Relaxed structures: AlB5N3P3

In AlB5N3P3, every Al atom was replaced by Ga or In. Each began in the structure of AlB5N3P3, and the atoms and the lattice relaxed within its symmetry.

AlB5N3P3 (Amm2), unstable to distortion according to a learned potential, relaxed in PBE+D3(BJ) (our DFT code):
{"group": "Amm2", "cell": {"a": 6.415, "b": 8.956, "c": 5.22}, "sites": [["Al", "2b", 0.5, 0, 0.6942], ["B", "2a", 0, 0, 0.3023], ["B", "4d", 0, 0.1926, 0.8848], ["B", "4e", 0.5, 0.1421, 0.1203], ["N", "2b", 0.5, 0, 0.0246], ["N", "4d", 0, 0.165, 0.189], ["P", "2a", 0, 0, 0.6902], ["P", "4e", 0.5, 0.1878, 0.4504]]}

AlB5N3P3 (Amm2), unstable to distortion according to a learned potential, relaxed in r2SCAN+rVV10 (VASP):
{"group": "Amm2", "cell": {"a": 6.683, "b": 8.953, "c": 5.213}, "sites": [["Al", "2b", 0.5, 0, 0.6931], ["B", "2a", 0, 0, 0.3048], ["B", "4d", 0, 0.1922, 0.885], ["B", "4e", 0.5, 0.1419, 0.1189], ["N", "2b", 0.5, 0, 0.0223], ["N", "4d", 0, 0.1654, 0.1904], ["P", "2a", 0, 0, 0.6916], ["P", "4e", 0.5, 0.1871, 0.4499]]}

AlB5N3P3 (Amm2), unstable to distortion according to a learned potential, relaxed in LDA (CP2K):
{"group": "Amm2", "cell": {"a": 6.425, "b": 8.892, "c": 5.177}, "sites": [["Al", "2b", 0.5, 0, 0.6938], ["B", "2a", 0, 0, 0.3039], ["B", "4d", 0, 0.1927, 0.8858], ["B", "4e", 0.5, 0.1425, 0.1186], ["N", "2b", 0.5, 0, 0.0225], ["N", "4d", 0, 0.1651, 0.1902], ["P", "2a", 0, 0, 0.6914], ["P", "4e", 0.5, 0.1871, 0.4495]]}

GaB5N3P3 (Amm2), unstable to distortion according to a learned potential, relaxed in r2SCAN+D3(BJ) (our DFT code):
{"group": "Amm2", "cell": {"a": 6.808, "b": 8.946, "c": 5.197}, "sites": [["B", "2a", 0, 0, 0.3073], ["B", "4d", 0, 0.192, 0.8861], ["B", "4e", 0.5, 0.1414, 0.1201], ["Ga", "2b", 0.5, 0, 0.6821], ["N", "2b", 0.5, 0, 0.0206], ["N", "4d", 0, 0.1657, 0.1922], ["P", "2a", 0, 0, 0.6931], ["P", "4e", 0.5, 0.1883, 0.4501]]}

GaB5N3P3 (Amm2), unstable to distortion according to a learned potential, relaxed in PBE+D3(BJ) (our DFT code):
{"group": "Amm2", "cell": {"a": 6.561, "b": 8.967, "c": 5.209}, "sites": [["B", "2a", 0, 0, 0.3049], ["B", "4d", 0, 0.1923, 0.8852], ["B", "4e", 0.5, 0.1415, 0.1218], ["Ga", "2b", 0.5, 0, 0.6835], ["N", "2b", 0.5, 0, 0.0237], ["N", "4d", 0, 0.1653, 0.1905], ["P", "2a", 0, 0, 0.6913], ["P", "4e", 0.5, 0.1893, 0.4508]]}

GaB5N3P3 (Amm2), unstable to distortion according to a learned potential, relaxed in r2SCAN+rVV10 (VASP):
{"group": "Amm2", "cell": {"a": 6.779, "b": 8.958, "c": 5.203}, "sites": [["B", "2a", 0, 0, 0.3081], ["B", "4d", 0, 0.1919, 0.8868], ["B", "4e", 0.5, 0.1415, 0.1194], ["Ga", "2b", 0.5, 0, 0.6809], ["N", "2b", 0.5, 0, 0.0203], ["N", "4d", 0, 0.1656, 0.1929], ["P", "2a", 0, 0, 0.6938], ["P", "4e", 0.5, 0.1885, 0.4493]]}

GaB5N3P3 (Amm2), unstable to distortion according to a learned potential, relaxed in LDA (CP2K):
{"group": "Amm2", "cell": {"a": 6.549, "b": 8.905, "c": 5.17}, "sites": [["B", "2a", 0, 0, 0.3065], ["B", "4d", 0, 0.1924, 0.8865], ["B", "4e", 0.5, 0.1418, 0.1204], ["Ga", "2b", 0.5, 0, 0.682], ["N", "2b", 0.5, 0, 0.0221], ["N", "4d", 0, 0.1654, 0.192], ["P", "2a", 0, 0, 0.6927], ["P", "4e", 0.5, 0.1891, 0.4495]]}

InB5N3P3 (Amm2), unstable to distortion according to a learned potential, relaxed in PBE+D3(BJ) (our DFT code):
{"group": "Amm2", "cell": {"a": 6.484, "b": 9.174, "c": 5.329}, "sites": [["B", "2a", 0, 0, 0.3026], ["B", "4d", 0, 0.1923, 0.8894], ["B", "4e", 0.5, 0.1411, 0.1229], ["In", "2b", 0.5, 0, 0.6772], ["N", "2b", 0.5, 0, 0.0469], ["N", "4d", 0, 0.1642, 0.1909], ["P", "2a", 0, 0, 0.6927], ["P", "4e", 0.5, 0.2008, 0.4372]]}

InB5N3P3 (Amm2), unstable to distortion according to a learned potential, relaxed in r2SCAN+rVV10 (VASP):
{"group": "Amm2", "cell": {"a": 6.665, "b": 9.16, "c": 5.322}, "sites": [["B", "2a", 0, 0, 0.3036], ["B", "4d", 0, 0.1921, 0.888], ["B", "4e", 0.5, 0.1412, 0.1224], ["In", "2b", 0.5, 0, 0.6784], ["N", "2b", 0.5, 0, 0.0464], ["N", "4d", 0, 0.1647, 0.1909], ["P", "2a", 0, 0, 0.6927], ["P", "4e", 0.5, 0.1997, 0.438]]}

InB5N3P3 (Amm2), unstable to distortion according to a learned potential, relaxed in LDA (CP2K):
{"group": "Amm2", "cell": {"a": 6.441, "b": 9.107, "c": 5.286}, "sites": [["B", "2a", 0, 0, 0.304], ["B", "4d", 0, 0.1929, 0.8895], ["B", "4e", 0.5, 0.1415, 0.1216], ["In", "2b", 0.5, 0, 0.677], ["N", "2b", 0.5, 0, 0.0466], ["N", "4d", 0, 0.1645, 0.1921], ["P", "2a", 0, 0, 0.6934], ["P", "4e", 0.5, 0.2005, 0.4363]]}
